Relaxed structures: Zr6NbMoC8

One point defect at a time was put into Zr6NbMoC8: C vacancy (site 2 of 4); Zr vacancy (site 2 of 3); Nb-on-Zr antisite (site 3 of 3). The perfect cell has 48 atoms. Its lattice was held, and the atoms relaxed.

Zr6NbMoC8 (C2/m), relaxed in r2SCAN:
{"group": "C2/m", "cell": {"a": 5.672, "b": 3.275, "c": 21.482, "beta": 95.05}, "sites": [["C", "4i", 0.0613, 0.5, 0.6839], ["C", "4i", 0.0625, 0, 0.1876], ["C", "4i", 0.1853, 0, 0.5557], ["C", "4i", 0.1863, 0.5, 0.0589], ["Mo", "2d", 0, 0.5, 0.5], ["Nb", "2a", 0, 0, 0], ["Zr", "4i", 0.1253, 0.5, 0.8763], ["Zr", "4i", 0.1265, 0, 0.38], ["Zr", "4i", 0.2494, 0, 0.7484]]}

Zr6NbMoC8 (C2/m), relaxed in PBEsol:
{"group": "C2/m", "cell": {"a": 5.625, "b": 3.248, "c": 21.3, "beta": 95.05}, "sites": [["C", "4i", 0.0613, 0.5, 0.6838], ["C", "4i", 0.0625, 0, 0.1876], ["C", "4i", 0.1852, 0, 0.5555], ["C", "4i", 0.1863, 0.5, 0.0589], ["Mo", "2d", 0, 0.5, 0.5], ["Nb", "2a", 0, 0, 0], ["Zr", "4i", 0.1253, 0.5, 0.8764], ["Zr", "4i", 0.1265, 0, 0.38], ["Zr", "4i", 0.2494, 0, 0.7484]]}

A neutral C vacancy (site 2 of 4) in Zr6NbMoC8 (C2/m), 48-atom cell, relaxed in r2SCAN:
47
Lattice="0 5.6721 0 4.9122 2.836 0 -1.6374 -0.9453 -21.3986" pbc="T T T"
Nb 0.003 1.889 -21.382
Nb 3.271 1.889 -21.382
Nb 1.637 4.731 -21.382
C 0.002 0.001 -20.136
C 1.637 2.834 -20.136
C 3.273 5.673 -20.136
Zr 0 3.781 -18.778
Zr 3.274 3.781 -18.778
Zr 1.637 0.945 -18.739
C -0.01 1.896 -17.352
C 3.284 1.896 -17.352
C 1.637 4.716 -17.352
Zr -0.077 -0.044 -16.06
Zr 1.637 2.925 -16.06
Zr 3.351 5.628 -16.06
C 0 3.781 -14.639
C 3.275 3.781 -14.639
Zr -0.079 1.937 -13.198
Zr 3.354 1.937 -13.197
Zr 1.637 4.635 -13.198
C 0.005 0.003 -11.93
C 1.637 2.831 -11.93
C 3.27 5.675 -11.93
Mo 1.637 0.945 -10.752
Mo 0.001 3.781 -10.675
Mo 3.275 3.782 -10.675
C -0.009 1.896 -9.514
C 3.283 1.896 -9.514
C 1.637 4.717 -9.514
Zr 0.004 0.002 -8.14
Zr 1.637 2.831 -8.14
Zr 3.271 5.674 -8.14
C 1.638 0.945 -6.774
C 0 3.781 -6.765
C 3.275 3.782 -6.765
Zr -0.002 1.892 -5.389
Zr 3.277 1.892 -5.389
Zr 1.637 4.725 -5.389
C 0 0 -4.014
C 1.638 2.836 -4.014
C 3.275 5.672 -4.014
Zr 1.637 0.945 -2.645
Zr 0.001 3.781 -2.643
Zr 3.275 3.782 -2.643
C 0 1.891 -1.261
C 3.275 1.891 -1.259
C 1.638 4.727 -1.261

A neutral C vacancy (site 2 of 4) in Zr6NbMoC8 (C2/m), 48-atom cell, relaxed in PBEsol:
47
Lattice="0 5.625 0 4.8714 2.8125 0 -1.6238 -0.9375 -21.2174" pbc="T T T"
Nb 0.002 1.874 -21.201
Nb 3.246 1.874 -21.201
Nb 1.624 4.69 -21.201
C 0.002 0.001 -19.965
C 1.624 2.81 -19.965
C 3.246 5.626 -19.965
Zr 1.624 0.937 -18.582
Zr 0 3.75 -18.617
Zr 3.247 3.75 -18.617
C -0.011 1.881 -17.206
C 3.258 1.881 -17.207
C 1.624 4.675 -17.206
Zr -0.071 -0.041 -15.921
Zr 1.624 2.894 -15.921
Zr 3.318 5.584 -15.921
C 3.248 3.75 -14.515
C 0 3.75 -14.515
Zr -0.072 1.917 -13.091
Zr 3.32 1.917 -13.092
Zr 1.624 4.604 -13.091
C 0 0 -11.824
C 1.624 2.813 -11.823
C 3.248 5.625 -11.823
Mo 1.623 0.937 -10.658
Mo 3.25 3.75 -10.592
Mo 0.001 3.752 -10.592
C -0.004 1.877 -9.437
C 3.252 1.878 -9.436
C 1.623 4.683 -9.437
Zr 0.003 0.002 -8.07
Zr 1.624 2.809 -8.071
Zr 3.245 5.626 -8.071
C 1.624 0.937 -6.716
C 0 3.75 -6.709
C 3.248 3.75 -6.709
Zr -0.001 1.876 -5.342
Zr 3.249 1.876 -5.341
Zr 1.624 4.686 -5.342
C 0 0 -3.98
C 1.624 2.812 -3.98
C 3.248 5.625 -3.98
Zr 1.623 0.937 -2.619
Zr 0.001 3.75 -2.617
Zr 3.248 3.751 -2.617
C 0 1.875 -1.25
C 3.247 1.875 -1.249
C 1.624 4.688 -1.25

A neutral Zr vacancy (site 2 of 3) in Zr6NbMoC8 (C2/m), 48-atom cell, relaxed in r2SCAN:
47
Lattice="0 5.6721 0 4.9122 2.836 0 -1.6374 -0.9453 -21.3986" pbc="T T T"
C 1.638 2.838 -20.139
C 0.001 5.672 -20.139
C 3.277 5.673 -20.139
Zr 0.001 3.782 -18.754
Zr 1.638 0.946 -18.746
Zr 3.276 3.782 -18.746
C -0.001 1.891 -17.389
C 3.274 1.89 -17.389
C 1.638 4.727 -17.389
Zr -0.001 -0.001 -16.006
Zr 1.636 2.836 -16.006
Zr 3.274 5.671 -16.01
C 1.635 0.944 -14.64
C -0.002 3.78 -14.64
C 3.273 3.78 -14.64
Zr -0.001 1.889 -13.266
Zr 3.273 1.891 -13.266
Zr 1.632 4.724 -13.262
C -0.003 0.001 -11.884
C 1.637 2.833 -11.884
C 3.267 5.668 -11.925
Mo -0.104 3.721 -10.696
Mo 3.282 3.873 -10.71
Mo 1.72 6.578 -10.71
C -0.023 1.905 -9.509
C 1.655 4.737 -9.48
C 3.276 7.536 -9.509
Zr 1.632 2.858 -8.095
Zr 0.017 5.656 -8.095
Zr 3.24 5.652 -8.027
C 1.637 1.066 -6.821
C -0.096 3.726 -6.82
C 3.379 3.721 -6.821
Zr 0.01 1.892 -5.395
Zr 3.281 1.899 -5.395
C -0.093 0.058 -3.93
C 1.641 2.726 -3.93
C 3.375 5.73 -3.929
Zr 0.035 3.802 -2.731
Zr 3.248 3.802 -2.73
Zr 1.642 6.584 -2.73
C 0.003 1.892 -1.22
C 3.277 1.892 -1.22
C 1.64 4.728 -1.249
Nb 1.64 2.824 -0.026
Nb 4.903 2.844 -0.026
Nb 3.29 5.681 -0.026

A neutral Zr vacancy (site 2 of 3) in Zr6NbMoC8 (C2/m), 48-atom cell, relaxed in PBEsol:
47
Lattice="0 5.625 0 4.8714 2.8125 0 -1.6238 -0.9375 -21.2174" pbc="T T T"
C 1.623 2.813 -19.974
C 0 5.624 -19.974
C 3.249 5.626 -19.974
Zr 1.624 0.938 -18.594
Zr 0 3.75 -18.6
Zr 3.248 3.75 -18.594
C 0 1.875 -17.24
C 3.248 1.875 -17.24
C 1.624 4.687 -17.241
Zr 0 0 -15.876
Zr 1.623 2.813 -15.876
Zr 3.248 5.625 -15.878
C 1.624 0.937 -14.51
C -0.001 3.75 -14.51
C 3.247 3.75 -14.51
Zr 0 1.875 -13.153
Zr 3.247 1.875 -13.153
Zr 1.622 4.687 -13.153
C 1.623 2.815 -11.779
C 0.002 5.623 -11.779
C 3.244 5.623 -11.796
Mo -0.035 3.73 -10.606
Mo 3.258 3.776 -10.608
Mo 1.652 6.559 -10.608
C -0.006 1.878 -9.422
C 1.628 4.69 -9.401
C 3.247 7.494 -9.422
Zr 1.622 2.836 -8.022
Zr 0.02 5.612 -8.022
Zr 3.223 5.611 -8.003
C 1.623 1.039 -6.755
C -0.087 3.7 -6.755
C 3.336 3.699 -6.755
Zr 0.002 1.875 -5.344
Zr 3.249 1.877 -5.344
C -0.086 0.05 -3.915
C 1.624 2.713 -3.915
C 3.334 5.675 -3.915
Zr 0.026 3.765 -2.684
Zr 3.223 3.765 -2.683
Zr 1.624 6.534 -2.683
C 1.624 4.688 -1.26
C 0 1.875 -1.233
C 3.248 1.875 -1.233
Nb 1.624 2.798 -0.02
Nb 4.859 2.82 -0.02
Nb 3.261 5.633 -0.02

A neutral Nb-on-Zr antisite (site 3 of 3) in Zr6NbMoC8 (C2/m), 48-atom cell, relaxed in r2SCAN:
48
Lattice="0 5.6721 0 4.9122 2.836 0 -1.6374 -0.9453 -21.3986" pbc="T T T"
Nb 0 1.891 -21.385
Nb 1.637 4.726 -21.386
Nb 3.275 7.562 -21.385
C -0.001 0 -20.128
C 1.637 2.835 -20.128
C 3.276 5.673 -20.128
Zr 0.004 3.783 -18.737
Zr 3.272 3.784 -18.738
Zr 1.638 6.614 -18.738
C 0 1.891 -17.356
C 3.275 1.891 -17.356
C 1.637 4.727 -17.367
Zr -0.006 0.003 -16.013
Zr 1.637 2.829 -16.013
Zr 3.281 5.675 -16.013
C 0.049 3.81 -14.591
C 3.226 3.809 -14.591
C 1.637 6.561 -14.591
Nb 1.637 4.727 -13.403
Zr 0 1.891 -13.222
Zr 3.275 1.891 -13.222
C 1.637 2.891 -11.936
C 0.047 5.644 -11.936
C 3.227 5.645 -11.935
Mo 0.127 3.855 -10.722
Mo 3.148 3.853 -10.721
Mo 1.636 6.472 -10.721
C 0 1.891 -9.543
C 3.275 1.891 -9.543
C 1.637 4.727 -9.471
Zr -0.004 0.002 -8.14
Zr 1.637 2.831 -8.14
Zr 3.279 5.674 -8.141
C 1.637 0.946 -6.773
C -0.001 3.781 -6.773
C 3.275 3.781 -6.773
Zr 0 1.891 -5.39
Zr 3.275 1.891 -5.39
Zr 1.637 4.727 -5.385
C 1.637 2.837 -4.014
C 0.001 5.672 -4.014
C 3.274 5.672 -4.014
Zr 1.637 0.945 -2.646
Zr 0 3.781 -2.646
Zr 3.275 3.781 -2.646
C 0.001 1.89 -1.254
C 3.275 1.891 -1.254
C 1.637 4.726 -1.253

A neutral Nb-on-Zr antisite (site 3 of 3) in Zr6NbMoC8 (C2/m), 48-atom cell, relaxed in PBEsol:
48
Lattice="0 5.625 0 4.8714 2.8125 0 -1.6238 -0.9375 -21.2174" pbc="T T T"
Nb 0 1.875 -21.205
Nb 3.248 1.875 -21.205
Nb 1.623 4.687 -21.203
C 0 0 -19.956
C 1.624 2.812 -19.956
C 3.248 5.625 -19.957
Zr 0.003 3.752 -18.579
Zr 3.245 3.752 -18.579
Zr 1.624 6.56 -18.579
C 0 1.875 -17.209
C 3.248 1.875 -17.209
C 1.624 4.687 -17.214
Zr -0.005 0.003 -15.87
Zr 1.624 2.807 -15.87
Zr 3.252 5.628 -15.87
C 0.043 3.775 -14.467
C 3.205 3.775 -14.468
C 1.624 6.513 -14.468
Nb 1.624 4.687 -13.241
Zr 0 1.875 -13.122
Zr 3.247 1.875 -13.122
C 1.624 2.849 -11.825
C 0.032 5.607 -11.825
C 3.215 5.606 -11.825
Mo 0.091 3.802 -10.634
Mo 3.157 3.802 -10.634
Mo 1.624 6.458 -10.634
C 0 1.875 -9.472
C 3.248 1.875 -9.472
C 1.624 4.688 -9.41
Zr -0.002 0.001 -8.075
Zr 1.624 2.811 -8.075
Zr 3.249 5.626 -8.076
C 1.624 0.938 -6.72
C 0 3.75 -6.72
C 3.248 3.75 -6.72
Zr 0 1.875 -5.346
Zr 3.248 1.875 -5.346
Zr 1.624 4.688 -5.341
C 1.624 2.813 -3.983
C 0.001 5.625 -3.983
C 3.247 5.625 -3.982
Zr 1.624 0.938 -2.622
Zr 0 3.75 -2.622
Zr 3.248 3.75 -2.622
C 0.001 1.875 -1.244
C 3.248 1.876 -1.244
C 1.623 4.687 -1.243
